Computed properties of AlPbP (P3m1)

This crystal was modelled from AlSiP (P3m1) by replacing Si by Pb.

r2SCAN: meta-GGA DFT (VASP), gave the structure
PBEsol: plane-wave DFT (Quantum ESPRESSO), relaxed for itself
PET-OMat-S: machine-learned potential, relaxed for itself

Computing times, on virtual CPUs of a shared Intel Xeon server
Method | k-points | One run
r2SCAN (VASP) | 12×12×4 | not given
PBEsol (Quantum ESPRESSO) | 12×12×4 | 3.9 min on 2 CPUs
SCAN+rVV10 (VASP) | 12×12×4 | not given
HSE06 (VASP) | 6×6×2 | not given
PET-OMat-S | n/a | under 1 s on 1 CPU
One run is the wall time to compute the 6-atom cell from scratch, at fixed geometry with those k-points, plus any analysis of its bands, orbitals and charges, which differs between methods.

An atom moved by 0.9 Å as the cell relaxed, so its bonds may not be those that it was built with. The cell's proportions changed by 33% as it relaxed. A machine-learned potential finds that this structure, once disturbed, distorts and gains at least 10 meV per atom. The formation energy's elemental references include orthorhombic P. The density of states is a broadened average over interpolated bands, and can be 20% or more from the value at the Fermi level itself.

{"space_group": "P3m1 (No. 156)", "abc_angstrom": [3.779, 3.779, 12.522], "angles": [90, 90, 120], "sites": [["Al", "1a", 0, 0, 0.0472], ["Al", "1b", 0.3333, 0.6667, 0.3035], ["Pb", "1a", 0, 0, 0.8177], ["Pb", "1c", 0.6667, 0.3333, 0.5902], ["P", "1b", 0.3333, 0.6667, 0.1112], ["P", "1c", 0.6667, 0.3333, 0.3674]]}

At 0 K, PBEsol finds a vibration that is very soft or unstable.

Method | Formation energy (eV/atom) | Volume per atom (Å³) | Density of states at E_F (states/eV per atom) | Highest phonon at Γ (cm⁻¹)
r2SCAN | −0.271 | 25.81 | 0.43 | n/a
PBEsol | −0.158 | 25.28 | 0.43 | 455
PET-OMat-S | −0.225 | 26.29 | n/a | 441

It has no band gap in r2SCAN.